CuBiTe2 (R-3m)

This crystal was modelled from CuBiSe2 (C2/m; itself made from MnS by substitution) by replacing Se by Te.

Structure relaxed by r2SCAN in the program VASP. Also run on that structure: LDA (GPAW). Relaxed separately: PBEsol (VASP) and the machine-learned potential SevenNet-0.

Computing times, on virtual CPUs of a shared Intel Xeon server
Method | k-points | One run
r2SCAN (VASP) | 11×11×11 | not given
r2SCAN (GPAW) | 11×11×11 | 6.8 min on 8 CPUs
PBEsol (VASP) | 11×11×11 | not given
LDA (GPAW) | 11×11×11 | 5.8 min on 2 CPUs
TPSS (VASP) | 11×11×11 | not given
HSEsol (VASP) | 6×6×6 | not given
SevenNet-0 | n/a | under 1 s on 1 CPU
One run is the wall time to compute the 4-atom cell from scratch, at fixed geometry with those k-points, plus any analysis of its bands, orbitals and charges, which differs between methods.

A machine-learned potential finds that this structure, once disturbed, distorts and gains at least 71 meV per atom. The Fermi velocity is from interpolated bands, which at times puts it 10 to 20% too low. The density of states is a broadened average over interpolated bands, and can be 20% or more from the value at the Fermi level itself.

The crystal is trigonal, R-3m (No. 166, hexagonal axes), with a = 4.241 Å, c = 20.727 Å. Its sites are Cu 3b (0, 0, 1/2); Te 6c (0, 0, 0.2373); Bi 3a (0, 0, 0).

At 0 K, SevenNet-0 finds a vibration that is very soft or unstable.

Property | r2SCAN | PBEsol | SevenNet-0 | LDA
Formation energy (eV/atom) | −0.064 | −0.057 | −0.109 | n/a
Volume per atom (Å³) | 26.91 | 25.70 | 27.10 | n/a
Bulk modulus (GPa) | n/a | n/a | 56 | n/a
Density of states at E_F (states/eV per atom) | 0.27 | 0.36 | n/a | 0.34
Mean Fermi velocity (10⁵ m/s) | 5.9 | 7.0 | n/a | 6.4

It has no band gap in r2SCAN, and the states at the Fermi level are mainly Te p and Cu d.